Relaxed structures: MgZn3S4

The amount of Bi in MgZn3S4 was varied, by putting it in place of one S atom (site 8 of 8) in cells of 48 and 16 atoms. In each cell the atoms and the lattice relaxed.

MgZn3S4 (P3m1), relaxed in LDA (VASP):
{"group": "P3m1", "cell": {"a": 3.792, "c": 24.948}, "sites": [["Mg", "1b", "1/3", "2/3", 0.2448], ["Mg", "1c", "2/3", "1/3", 0.379], ["S", "1a", 0, 0, 0.4154], ["S", "1a", 0, 0, 0.9033], ["S", "1b", "1/3", "2/3", 0.1475], ["S", "1b", "1/3", "2/3", 0.5373], ["S", "1b", "1/3", "2/3", 0.7815], ["S", "1c", "2/3", "1/3", 0.0252], ["S", "1c", "2/3", "1/3", 0.282], ["S", "1c", "2/3", "1/3", 0.6592], ["Zn", "1a", 0, 0, 0.5074], ["Zn", "1a", 0, 0, 0.9954], ["Zn", "1b", "1/3", "2/3", 0.6293], ["Zn", "1b", "1/3", "2/3", 0.8736], ["Zn", "1c", "2/3", "1/3", 0.1172], ["Zn", "1c", "2/3", "1/3", 0.7515]]}

MgZn3S4 (P3m1), relaxed in r2SCAN+D4 (our DFT code):
{"group": "P3m1", "cell": {"a": 3.839, "c": 25.189}, "sites": [["Mg", "1b", "1/3", "2/3", 0.2457], ["Mg", "1c", "2/3", "1/3", 0.3787], ["S", "1a", 0, 0, 0.4142], ["S", "1a", 0, 0, 0.9036], ["S", "1b", "1/3", "2/3", 0.1486], ["S", "1b", "1/3", "2/3", 0.5365], ["S", "1b", "1/3", "2/3", 0.7814], ["S", "1c", "2/3", "1/3", 0.0258], ["S", "1c", "2/3", "1/3", 0.2818], ["S", "1c", "2/3", "1/3", 0.6588], ["Zn", "1a", 0, 0, 0.5065], ["Zn", "1a", 0, 0, 0.996], ["Zn", "1b", "1/3", "2/3", 0.6288], ["Zn", "1b", "1/3", "2/3", 0.8737], ["Zn", "1c", "2/3", "1/3", 0.1181], ["Zn", "1c", "2/3", "1/3", 0.7513]]}

MgZn3S4 (P3m1), relaxed in SCAN+rVV10 (VASP):
{"group": "P3m1", "cell": {"a": 3.828, "c": 25.13}, "sites": [["Mg", "1b", "1/3", "2/3", 0.2451], ["Mg", "1c", "2/3", "1/3", 0.3784], ["S", "1a", 0, 0, 0.4143], ["S", "1a", 0, 0, 0.9037], ["S", "1b", "1/3", "2/3", 0.1482], ["S", "1b", "1/3", "2/3", 0.5368], ["S", "1b", "1/3", "2/3", 0.7816], ["S", "1c", "2/3", "1/3", 0.0257], ["S", "1c", "2/3", "1/3", 0.2814], ["S", "1c", "2/3", "1/3", 0.659], ["Zn", "1a", 0, 0, 0.5069], ["Zn", "1a", 0, 0, 0.996], ["Zn", "1b", "1/3", "2/3", 0.6291], ["Zn", "1b", "1/3", "2/3", 0.874], ["Zn", "1c", "2/3", "1/3", 0.1179], ["Zn", "1c", "2/3", "1/3", 0.7515]]}

Bi substituting for S (site 8 of 8) in MgZn3S4 (P3m1), 4.17% Bi, spin-polarized, relaxed in r2SCAN (our DFT code):
{"group": "P31m", "cell": {"a": 6.709, "c": 25.545}, "sites": [["Bi", "1a", 0, 0, 0.906], ["Mg", "3c", 0, 0.3327, 0.2483], ["Mg", "3c", 0, 0.6667, 0.3794], ["S", "1a", 0, 0, 0.414], ["S", "2b", "1/3", "2/3", 0.414], ["S", "2b", "1/3", "2/3", 0.9042], ["S", "3c", 0, 0.3303, 0.1523], ["S", "3c", 0, 0.3336, 0.5347], ["S", "3c", 0, 0.3386, 0.7764], ["S", "3c", 0, 0.6595, 0.0311], ["S", "3c", 0, 0.6662, 0.2836], ["S", "3c", 0, 0.6678, 0.6553], ["Zn", "1a", 0, 0, 0.0074], ["Zn", "1a", 0, 0, 0.5054], ["Zn", "2b", "1/3", "2/3", 0.5053], ["Zn", "2b", "1/3", "2/3", 0.9988], ["Zn", "3c", 0, 0.3339, 0.626], ["Zn", "3c", 0, 0.3652, 0.8675], ["Zn", "3c", 0, 0.6621, 0.1224], ["Zn", "3c", 0, 0.6693, 0.7468]]}

Bi substituting for S (site 8 of 8) in MgZn3S4 (P3m1), 4.17% Bi, spin-polarized, relaxed in PBEsol (our DFT code):
{"group": "P31m", "cell": {"a": 6.667, "c": 25.447}, "sites": [["Bi", "1a", 0, 0, 0.9059], ["Mg", "3c", 0, 0.3326, 0.2475], ["Mg", "3c", 0, 0.6667, 0.3796], ["S", "1a", 0, 0, 0.4151], ["S", "2b", "1/3", "2/3", 0.415], ["S", "2b", "1/3", "2/3", 0.9041], ["S", "3c", 0, 0.33, 0.1513], ["S", "3c", 0, 0.3336, 0.5353], ["S", "3c", 0, 0.3386, 0.7765], ["S", "3c", 0, 0.6595, 0.0305], ["S", "3c", 0, 0.6661, 0.2837], ["S", "3c", 0, 0.6679, 0.6556], ["Zn", "1a", 0, 0, 0.0071], ["Zn", "1a", 0, 0, 0.5062], ["Zn", "2b", "1/3", "2/3", 0.506], ["Zn", "2b", "1/3", "2/3", 0.9983], ["Zn", "3c", 0, 0.334, 0.6264], ["Zn", "3c", 0, 0.3651, 0.8672], ["Zn", "3c", 0, 0.6619, 0.1217], ["Zn", "3c", 0, 0.6695, 0.747]]}

Bi substituting for S (site 8 of 8) in MgZn3S4 (P3m1), 4.17% Bi, spin-polarized, relaxed in r2SCAN+D4 (our DFT code):
{"group": "P31m", "cell": {"a": 6.683, "c": 25.455}, "sites": [["Bi", "1a", 0, 0, 0.906], ["Mg", "3c", 0, 0.3327, 0.2482], ["Mg", "3c", 0, 0.6667, 0.3794], ["S", "1a", 0, 0, 0.4141], ["S", "2b", "1/3", "2/3", 0.4141], ["S", "2b", "1/3", "2/3", 0.9043], ["S", "3c", 0, 0.3302, 0.1522], ["S", "3c", 0, 0.3336, 0.5348], ["S", "3c", 0, 0.3386, 0.7764], ["S", "3c", 0, 0.6594, 0.031], ["S", "3c", 0, 0.6662, 0.2836], ["S", "3c", 0, 0.6678, 0.6554], ["Zn", "1a", 0, 0, 0.0074], ["Zn", "1a", 0, 0, 0.5055], ["Zn", "2b", "1/3", "2/3", 0.5054], ["Zn", "2b", "1/3", "2/3", 0.9987], ["Zn", "3c", 0, 0.334, 0.6261], ["Zn", "3c", 0, 0.3653, 0.8674], ["Zn", "3c", 0, 0.662, 0.1223], ["Zn", "3c", 0, 0.6695, 0.7469]]}

Bi substituting for S (site 8 of 8) in MgZn3S4 (P3m1), 12.5% Bi, relaxed in r2SCAN (our DFT code):
16
Lattice="1.9391 -3.3586 0 -3.8782 0 0 0 0 -26.2913" pbc="T T T"
Bi 0 0 -23.906
Zn -1.939 -1.12 -22.433
S -1.939 -1.12 -20.136
Zn 0 -2.239 -19.384
S 0 -2.239 -17.045
Zn -1.939 -1.12 -16.297
S -1.939 -1.12 -13.966
Zn 0 0 -13.217
S 0 0 -10.886
Mg 0 -2.239 -10.003
S 0 -2.239 -7.557
Mg -1.939 -1.12 -6.656
S -1.939 -1.12 -4.205
Zn 0 -2.239 -3.443
S 0 -2.239 -1.113
Zn 0 0 -0.353

Bi substituting for S (site 8 of 8) in MgZn3S4 (P3m1), 12.5% Bi, relaxed in PBEsol (our DFT code):
16
Lattice="1.926 -3.336 0 -3.8521 0 0 0 0 -26.2258" pbc="T T T"
Bi 0 0 -23.854
Zn -1.926 -1.112 -22.362
S -1.926 -1.112 -20.079
Zn 0 -2.224 -19.331
S 0 -2.224 -17.006
Zn -1.926 -1.112 -16.262
S -1.926 -1.112 -13.945
Zn 0 0 -13.201
S 0 0 -10.885
Mg 0 -2.224 -9.984
S 0 -2.224 -7.543
Mg -1.926 -1.112 -6.624
S -1.926 -1.112 -4.175
Zn 0 -2.224 -3.422
S 0 -2.224 -1.103
Zn 0 0 -0.353

Bi substituting for S (site 8 of 8) in MgZn3S4 (P3m1), 12.5% Bi, relaxed in LDA (VASP):
16
Lattice="1.9073 -3.3035 0 -3.8146 0 0 0 0 -25.966" pbc="T T T"
Bi 0 0 -23.618
Zn -1.907 -1.101 -22.15
S -1.907 -1.101 -19.888
Zn 0 -2.202 -19.146
S 0 -2.202 -16.842
Zn -1.907 -1.101 -16.105
S -1.907 -1.101 -13.81
Zn 0 0 -13.073
S 0 0 -10.78
Mg 0 -2.202 -9.882
S 0 -2.202 -7.465
Mg -1.907 -1.101 -6.551
S -1.907 -1.101 -4.126
Zn 0 -2.202 -3.38
S 0 -2.202 -1.084
Zn 0 0 -0.342

Bi substituting for S (site 8 of 8) in MgZn3S4 (P3m1), 12.5% Bi, relaxed in r2SCAN+D4 (our DFT code):
16
Lattice="1.9315 -3.3454 0 -3.8629 0 0 0 0 -26.2056" pbc="T T T"
Bi 0 0 -23.831
Zn -1.931 -1.115 -22.359
S -1.931 -1.115 -20.07
Zn 0 -2.23 -19.321
S 0 -2.23 -16.991
Zn -1.931 -1.115 -16.245
S -1.931 -1.115 -13.922
Zn 0 0 -13.175
S 0 0 -10.852
Mg 0 -2.23 -9.969
S 0 -2.23 -7.533
Mg -1.931 -1.115 -6.632
S -1.931 -1.115 -4.19
Zn 0 -2.23 -3.431
S 0 -2.23 -1.108
Zn 0 0 -0.351

Bi substituting for S (site 8 of 8) in MgZn3S4 (P3m1), 12.5% Bi, relaxed in SCAN+rVV10 (VASP):
16
Lattice="1.9236 -3.3318 0 -3.8472 0 0 0 0 -26.1778" pbc="T T T"
Bi 0 0 -23.814
Zn -1.924 -1.111 -22.359
S -1.924 -1.111 -20.073
Zn 0 -2.221 -19.32
S 0 -2.221 -16.988
Zn -1.924 -1.111 -16.22
S -1.924 -1.111 -13.904
Zn 0 0 -13.143
S 0 0 -10.837
Mg 0 -2.221 -9.958
S 0 -2.221 -7.531
Mg -1.924 -1.111 -6.625
S -1.924 -1.111 -4.184
Zn 0 -2.221 -3.406
S 0 -2.221 -1.093
Zn 0 0 -0.324
